Trigonal Li2Fe3AsO8 from first principles

The starting structure is that of Li2Cr3SbO8 (R-3m), with Cr replaced by Fe, and Sb replaced by As.

VASP relaxed the atoms and the lattice in PBE+U, with PBE PAW potentials (Li_sv, O, Fe_pv, As), a 520 eV cutoff, Gaussian smearing of 0.05 eV, U = 5.3 eV on Fe d and 5×5×5 k-points along the computed cell's own vectors. r2SCAN was run once at that geometry, with no U, from the same starting spins. The spins are collinear and spin–orbit coupling is left out, so no moment has an orbital part. An atom's moment is the part within a sphere round it, so the atoms' moments needn't add up to the cell's. In a test, such moments on V to Ni lay typically 0.2 to 0.4 μB from measured ordered moments. In a test, a search of spin orders like the one below ended with antiparallel spins for three in four known antiferromagnets, and with parallel ones for seven in eight ferromagnets.

Computing times, on virtual CPUs of a shared Intel Xeon server
Method | k-points | Work | Runs | Total CPU time
PBE+U (VASP) | 5×5×5 | 1 cell of 14 atoms, relaxed | 9 | 1.7 h
r2SCAN (VASP) | 5×5×5 | 1 cell of 14 atoms, fixed geometry | 1 | 32 min
A total includes any relaxation, mostly from another method's geometry, and further runs for band edges, spin states, other properties or references, whose cells and meshes can differ.

The PBE+U formation energy is against the pure elements, each relaxed by the same method but with no U on Fe. It includes the fitted corrections of Wang et al. (2021) that the Materials Project uses: −0.687 eV for each O and −2.256 eV for each Fe. In a test on known compounds, such values lay typically 0.05 eV per atom from measured enthalpies, and over 0.18 in one case of ten. It doesn't show whether the crystal is stable against other compounds.

Property | Method and value
Net spin moment of the 14-atom cell | PBE+U gives 5.00 μB, r2SCAN gives 5.00 μB
Formation energy | PBE+U gives −1.882 eV/atom
Volume | PBE+U gives 10.75 Å³ per atom

In PBE+U the state given has antiparallel spins that don't cancel, and a gap at the computed k-points. Its spins started with sizes of 5 μB on Fe. The crystal was first relaxed from a start with parallel spins, and two other patterns of signs were then tried at that geometry. The lower lay 12 meV per atom of Fe below the first state, so it was relaxed in its turn and is the one given. The first had parallel spins, with a net moment of 15.00 μB for this cell. An order that wasn't tried may lie lower. The relaxation kept the symmetry of the atoms and their starting spins. Any distortions of under 0.02 Å were then averaged out.

The crystal is trigonal (R-3m). Its 14-atom cell in extended XYZ format, in Å:
14
Lattice="2.9928 1.7279 4.8508 -2.9928 1.7279 4.8508 0 -3.4558 4.8508" pbc="T T T"
Li 0 0 12.592
Li 0 0 1.961
O 0 0 10.687
O 0 0 3.866
O -1.309 -0.756 8.412
O 1.309 -0.756 8.412
O 0 1.512 8.412
O 0 -1.512 6.14
O -1.309 0.756 6.14
O 1.309 0.756 6.14
Fe 0 1.728 4.851
Fe 1.496 -0.864 4.851
Fe -1.496 -0.864 4.851
As 0 0 7.276

Spin moments in μB, in the same order of atoms:
PBE+U: 0.00 0.00 0.10 0.10 0.15 0.01 0.01 0.01 0.01 0.15 4.29 4.29 −4.27 0.00
r2SCAN: 0.00 0.00 0.13 0.13 0.18 0.02 0.02 0.02 0.02 0.18 4.12 4.12 −4.08 0.00